Relaxed structures: WReSe2Te2

In WReSe2Te2, every Re atom was replaced by Ti, Nb or Mo. Each began in the structure of WReSe2Te2, and the atoms and the lattice relaxed within its symmetry.

WReSe2Te2 (P3m1), unstable to distortion according to a learned potential, relaxed in r2SCAN+D3(BJ) (VASP):
{"group": "P3m1", "cell": {"a": 3.458, "c": 13.348}, "sites": [["Re", "1b", "1/3", "2/3", 0.7664], ["Se", "1a", 0, 0, 0.8795], ["Se", "1b", "1/3", "2/3", 0.1148], ["Te", "1a", 0, 0, 0.6323], ["Te", "1b", "1/3", "2/3", 0.3725], ["W", "1a", 0, 0, 0.2345]]}

WReSe2Te2 (P3m1), unstable to distortion according to a learned potential, relaxed in optB88-vdW (CP2K):
{"group": "P3m1", "cell": {"a": 3.506, "c": 13.672}, "sites": [["Re", "1b", "1/3", "2/3", 0.7675], ["Se", "1a", 0, 0, 0.8796], ["Se", "1b", "1/3", "2/3", 0.1158], ["Te", "1a", 0, 0, 0.632], ["Te", "1b", "1/3", "2/3", 0.3711], ["W", "1a", 0, 0, 0.2339]]}

WTiSe2Te2 (P3m1), relaxed in r2SCAN+D3(BJ) (VASP):
{"group": "P3m1", "cell": {"a": 3.504, "c": 13.446}, "sites": [["Se", "1a", 0, 0, 0.8825], ["Se", "1b", "1/3", "2/3", 0.1157], ["Te", "1a", 0, 0, 0.6294], ["Te", "1b", "1/3", "2/3", 0.3688], ["Ti", "1b", "1/3", "2/3", 0.7708], ["W", "1a", 0, 0, 0.2329]]}

WTiSe2Te2 (P3m1), relaxed in rev-vdW-DF2 (VASP):
{"group": "P3m1", "cell": {"a": 3.493, "c": 13.472}, "sites": [["Se", "1a", 0, 0, 0.8837], ["Se", "1b", "1/3", "2/3", 0.1144], ["Te", "1a", 0, 0, 0.627], ["Te", "1b", "1/3", "2/3", 0.3709], ["Ti", "1b", "1/3", "2/3", 0.7708], ["W", "1a", 0, 0, 0.2332]]}

WTiSe2Te2 (P3m1), relaxed in optB88-vdW (CP2K):
{"group": "P3m1", "cell": {"a": 3.559, "c": 13.693}, "sites": [["Se", "1a", 0, 0, 0.8816], ["Se", "1b", "1/3", "2/3", 0.1163], ["Te", "1a", 0, 0, 0.6304], ["Te", "1b", "1/3", "2/3", 0.3681], ["Ti", "1b", "1/3", "2/3", 0.7712], ["W", "1a", 0, 0, 0.2324]]}

WNbSe2Te2 (P3m1), relaxed in r2SCAN+D3(BJ) (VASP):
{"group": "P3m1", "cell": {"a": 3.489, "c": 13.528}, "sites": [["Nb", "1b", "1/3", "2/3", 0.768], ["Se", "1a", 0, 0, 0.8869], ["Se", "1b", "1/3", "2/3", 0.1167], ["Te", "1a", 0, 0, 0.6258], ["Te", "1b", "1/3", "2/3", 0.3691], ["W", "1a", 0, 0, 0.2336]]}

WNbSe2Te2 (P3m1), relaxed in optB88-vdW (CP2K):
{"group": "P3m1", "cell": {"a": 3.548, "c": 13.805}, "sites": [["Nb", "1b", "1/3", "2/3", 0.7685], ["Se", "1a", 0, 0, 0.8864], ["Se", "1b", "1/3", "2/3", 0.1175], ["Te", "1a", 0, 0, 0.6267], ["Te", "1b", "1/3", "2/3", 0.3679], ["W", "1a", 0, 0, 0.2331]]}

WMoSe2Te2 (P3m1), relaxed in optB88-vdW (CP2K):
{"group": "P3m1", "cell": {"a": 3.481, "c": 13.869}, "sites": [["Mo", "1b", "1/3", "2/3", 0.7661], ["Se", "1a", 0, 0, 0.8832], ["Se", "1b", "1/3", "2/3", 0.1169], ["Te", "1a", 0, 0, 0.6302], ["Te", "1b", "1/3", "2/3", 0.3696], ["W", "1a", 0, 0, 0.234]]}
